Relaxed structures: RhSn

A uniaxial stress strained RhSn along [110]. Positive strain is tensile. The atoms and the rest of the lattice relaxed, so that the only stress is the imposed one.

RhSn (P213), relaxed in PBEsol (CP2K) (doubtful: the pseudopotential, basis or grid may have caused an error):
{"group": "P2_13", "cell": {"a": 5.224}, "sites": [["Rh", "4a", 0.1437, 0.1437, 0.1437], ["Sn", "4a", 0.1598, 0.3402, 0.6598]]}

RhSn (P213), -1% uniaxial strain along [110], relaxed in r2SCAN (VASP):
{"group": "P2_1", "cell": {"a": 5.142, "b": 5.177, "c": 5.143, "beta": 90.77}, "sites": [["Rh", "2a", 0.1042, 0.3548, 0.8557], ["Rh", "2a", 0.395, 0.1445, 0.3537], ["Sn", "2a", 0.0902, 0.8403, 0.6594], ["Sn", "2a", 0.4102, 0.6604, 0.1599]]}

RhSn (P213), -1% uniaxial strain along [110], relaxed in LDA (VASP):
{"group": "P2_1", "cell": {"a": 5.079, "b": 5.112, "c": 5.081, "beta": 90.79}, "sites": [["Rh", "2a", 0.1037, 0.3543, 0.8551], ["Rh", "2a", 0.3955, 0.145, 0.3529], ["Sn", "2a", 0.0905, 0.8407, 0.6591], ["Sn", "2a", 0.4099, 0.66, 0.1597]]}

RhSn (P213), -1% uniaxial strain along [110], relaxed in PBEsol (CP2K) (doubtful: the pseudopotential, basis or grid may have caused an error):
{"group": "P2_1", "cell": {"a": 5.207, "b": 5.24, "c": 5.208, "beta": 90.8}, "sites": [["Rh", "2a", 0.1052, 0.3562, 0.8575], ["Rh", "2a", 0.3935, 0.1432, 0.3543], ["Sn", "2a", 0.0905, 0.8404, 0.659], ["Sn", "2a", 0.4103, 0.6602, 0.16]]}

RhSn (P213), -0.5% uniaxial strain along [110], relaxed in r2SCAN (VASP):
{"group": "P2_1", "cell": {"a": 5.151, "b": 5.168, "c": 5.151, "beta": 90.38}, "sites": [["Rh", "2a", 0.1047, 0.355, 0.8553], ["Rh", "2a", 0.395, 0.1447, 0.3544], ["Sn", "2a", 0.0901, 0.8402, 0.6597], ["Sn", "2a", 0.41, 0.6602, 0.1599]]}

RhSn (P213), -0.5% uniaxial strain along [110], relaxed in LDA (VASP):
{"group": "P2_1", "cell": {"a": 5.088, "b": 5.104, "c": 5.088, "beta": 90.39}, "sites": [["Rh", "2a", 0.104, 0.3543, 0.8548], ["Rh", "2a", 0.3955, 0.1453, 0.3537], ["Sn", "2a", 0.0905, 0.8405, 0.6594], ["Sn", "2a", 0.4097, 0.6598, 0.1597]]}

RhSn (P213), -0.5% uniaxial strain along [110], relaxed in PBEsol (CP2K) (doubtful: the pseudopotential, basis or grid may have caused an error):
{"group": "P2_1", "cell": {"a": 5.215, "b": 5.232, "c": 5.216, "beta": 90.4}, "sites": [["Rh", "2a", 0.1058, 0.3562, 0.8569], ["Rh", "2a", 0.3935, 0.1434, 0.3553], ["Sn", "2a", 0.0904, 0.8403, 0.6594], ["Sn", "2a", 0.41, 0.66, 0.1599]]}

RhSn (P213), +0.5% uniaxial strain along [110], relaxed in r2SCAN (VASP):
{"group": "P2_1", "cell": {"a": 5.169, "b": 5.151, "c": 5.169, "beta": 90.38}, "sites": [["Rh", "2a", 0.1051, 0.8549, 0.3557], ["Rh", "2a", 0.3945, 0.6448, 0.8548], ["Sn", "2a", 0.0901, 0.3402, 0.16], ["Sn", "2a", 0.41, 0.1601, 0.6602]]}

RhSn (P213), +0.5% uniaxial strain along [110], relaxed in LDA (VASP):
{"group": "P2_1", "cell": {"a": 5.104, "b": 5.088, "c": 5.104, "beta": 90.39}, "sites": [["Rh", "2a", 0.1044, 0.8542, 0.3551], ["Rh", "2a", 0.3952, 0.6455, 0.8541], ["Sn", "2a", 0.0905, 0.3406, 0.1596], ["Sn", "2a", 0.4097, 0.1598, 0.6599]]}

RhSn (P213), +0.5% uniaxial strain along [110], relaxed in PBEsol (CP2K) (doubtful: the pseudopotential, basis or grid may have caused an error):
{"group": "P2_1", "cell": {"a": 5.232, "b": 5.215, "c": 5.232, "beta": 90.39}, "sites": [["Rh", "2a", 0.1062, 0.8561, 0.3573], ["Rh", "2a", 0.3931, 0.6436, 0.8558], ["Sn", "2a", 0.0904, 0.3404, 0.1597], ["Sn", "2a", 0.41, 0.1599, 0.6602]]}

RhSn (P213), +1% uniaxial strain along [110], relaxed in r2SCAN (VASP):
{"group": "P2_1", "cell": {"a": 5.177, "b": 5.143, "c": 5.178, "beta": 90.75}, "sites": [["Rh", "2a", 0.1051, 0.8546, 0.3564], ["Rh", "2a", 0.3941, 0.6447, 0.8546], ["Sn", "2a", 0.0902, 0.3404, 0.16], ["Sn", "2a", 0.4102, 0.1602, 0.6605]]}

RhSn (P213), +1% uniaxial strain along [110], relaxed in LDA (VASP):
{"group": "P2_1", "cell": {"a": 5.112, "b": 5.08, "c": 5.113, "beta": 90.77}, "sites": [["Rh", "2a", 0.1043, 0.8539, 0.3559], ["Rh", "2a", 0.3948, 0.6454, 0.8538], ["Sn", "2a", 0.0906, 0.3407, 0.1596], ["Sn", "2a", 0.4099, 0.1599, 0.6602]]}

RhSn (P213), +1% uniaxial strain along [110], relaxed in PBEsol (CP2K) (doubtful: the pseudopotential, basis or grid may have caused an error):
{"group": "P2_1", "cell": {"a": 5.24, "b": 5.207, "c": 5.241, "beta": 90.78}, "sites": [["Rh", "2a", 0.106, 0.8559, 0.3582], ["Rh", "2a", 0.3926, 0.6435, 0.8553], ["Sn", "2a", 0.0906, 0.3406, 0.1596], ["Sn", "2a", 0.4102, 0.1601, 0.6606]]}

RhSn (P213), +1% uniaxial strain along [110], other dimensions held, relaxed in r2SCAN (VASP):
{"group": "P2_1", "cell": {"a": 5.186, "b": 5.16, "c": 5.186, "beta": 90.57}, "sites": [["Rh", "2a", 0.1056, 0.8552, 0.3565], ["Rh", "2a", 0.3938, 0.6443, 0.8552], ["Sn", "2a", 0.09, 0.3402, 0.1602], ["Sn", "2a", 0.4103, 0.1603, 0.6606]]}

RhSn (P213), +1% uniaxial strain along [110], other dimensions held, relaxed in LDA (VASP):
{"group": "P2_1", "cell": {"a": 5.122, "b": 5.096, "c": 5.122, "beta": 90.57}, "sites": [["Rh", "2a", 0.1048, 0.8545, 0.3559], ["Rh", "2a", 0.3945, 0.645, 0.8544], ["Sn", "2a", 0.0903, 0.3405, 0.1598], ["Sn", "2a", 0.41, 0.16, 0.6602]]}

RhSn (P213), +1% uniaxial strain along [110], other dimensions held, relaxed in PBEsol (CP2K) (doubtful: the pseudopotential, basis or grid may have caused an error):
{"group": "P2_1", "cell": {"a": 5.25, "b": 5.224, "c": 5.25, "beta": 90.57}, "sites": [["Rh", "2a", 0.1067, 0.8566, 0.3583], ["Rh", "2a", 0.3922, 0.6429, 0.8562], ["Sn", "2a", 0.0903, 0.3403, 0.1599], ["Sn", "2a", 0.4103, 0.1602, 0.6606]]}
